Crystal record: AgCdSbSe2 (P21/m)

AgCdSbSe2 was modelled from AgHgSbSe2 (P21/m) by replacing Hg by Cd.

How was it computed?
Structure relaxed by PBEsol in the program VASP. Also run on that structure: LDA (GPAW). Relaxed separately: MS-PBEl (VASP).

Computing times, on virtual CPUs of a shared Intel Xeon server
Method | k-points | One run
PBEsol (VASP) | 4×4×3 | not given
LDA (GPAW) | 4×4×3 | 2.5 min on 2 CPUs
MS-PBEl (VASP) | 4×4×3 | not given
HSE06 (VASP) | 3×3×2 | not given
One run is the wall time to compute the 10-atom cell from scratch, at fixed geometry with those k-points, plus any analysis of its bands, orbitals and charges, which differs between methods. Semilocal runs correct the energies, forces and stresses of HSE06 (VASP) for a coarse k-mesh, and a single run's time leaves them out.

An atom moved by 1.7 Å as the cell relaxed, so its bonds may not be those that it was built with. The cell's proportions changed by 28% as it relaxed. A machine-learned potential finds that this structure, once disturbed, distorts and gains at least 33 meV per atom. Spin-orbit coupling is left out of the properties listed below, though the crystal holds Sb. MS-PBEl is a meta-GGA “made simple”, meant for molecules on metals. MS-PBEl typically makes a semiconductor's gap 0.7 eV too narrow.

Where are the atoms?
The crystal is monoclinic (P21/m). Its primitive cell in fractional coordinates:
a, b, c = 5.927, 5.509, 8.45 Å; α, β, γ = 90°, 120.86°, 90°
Se 0.9207 0.75 0.3272
Se 0.0793 0.25 0.6728
Se 0.5967 0.75 0.6512
Se 0.4033 0.25 0.3488
Ag 0.8783 0.75 0.0107
Ag 0.1217 0.25 0.9893
Sb 0.1155 0.75 0.7832
Sb 0.8845 0.25 0.2168
Cd 0.4197 0.75 0.2316
Cd 0.5803 0.25 0.7684

What does the calculation predict?
Property | PBEsol | MS-PBEl | LDA
Band gap (eV) | n/a | 0.15 | 0.04
Formation energy (eV/atom) | −0.107 | −0.084 | n/a
Volume per atom (Å³) | 23.68 | 26.10 | n/a

r2SCAN in the program VASP has no result, as its relaxation didn't settle in 14 steps. The machine-learned potential PET-OMat-S has no result, as it relaxes the parent to another structure.